Crystal record: Au2N2C2SO (Pm)

This crystal was modelled from AgNCO (P21/m) by replacing 50% of the O by S in an ordered pattern, then replacing Ag by Au.

How was it computed?
The geometry is from rVV10 (our DFT code, 420 eV cutoff) under symmetry constraints. Single-point runs followed with the hybrid DD-r2SCANH (our DFT code).

Computing times, on virtual CPUs of a shared Intel Xeon server
Method | k-points | One run
rVV10 (our DFT code) | 7×4×5 | 1.7 min on 1 CPU
r2SCAN+D3(BJ) (our DFT code) | 7×4×5 | 76 s on 1 CPU
DD-r2SCANH (our DFT code) | 4×2×3 | 2.7 min on 1 CPU
One run is the wall time to compute the 8-atom cell from scratch, at fixed geometry with those k-points, plus any analysis of its bands, orbitals and charges, which differs between methods. One run of DD-r2SCANH (our DFT code) leaves out the run for its permittivity.

The formation energy's elemental references include diamond-cubic C and the S8 molecule. DD-r2SCANH is a dielectric-dependent global hybrid on r2SCAN, whose share of exact exchange is 1/ε∞. By the cell's electronic permittivity in r2SCAN, 1/ε∞ is 22.8%. The geometry comes from the rVV10 functional, which tends to make lattice constants too large, by up to about 3%.

Where are the atoms?
The crystal is monoclinic (Pm). Its primitive cell in JSON:
{"lattice_angstrom": [[3.4364, 0.0, -0.1468], [0.0, 6.5559, 0.0], [-0.2296, 0.0, 6.4416]], "species": ["C", "C", "N", "N", "S", "O", "Au", "Au"], "fractional": [[0.2207, 0.75, 0.3634], [0.7715, 0.25, 0.621], [0.0751, 0.75, 0.1835], [0.9081, 0.25, 0.8028], [0.4033, 0.75, 0.5953], [0.6434, 0.25, 0.4458], [0.989, 0.5003, 0.9941], [0.989, 0.9997, 0.9941]]}

What does the calculation predict?
Method | Band gap (eV) | Formation energy (eV/atom) | Volume per atom (Å³)
rVV10 | 1.55 | 0.050 | 18.11
DD-r2SCANH | 3.42 | n/a | n/a

In rVV10 the gap is indirect. LDA in the program VASP disagrees on the volume per atom, giving 16.01 Å³. Local-orbital rev-vdW-DF2 in the program CP2K has no result, as its relaxation didn't settle in 14 steps. The hybrid HSE06+D3(BJ) in our DFT code has no result, as it relaxes the parent to another structure.

What is known of its stability?
At 0 K, rVV10 finds no imaginary vibration at the zone centre. In rVV10 it is unstable against its elements.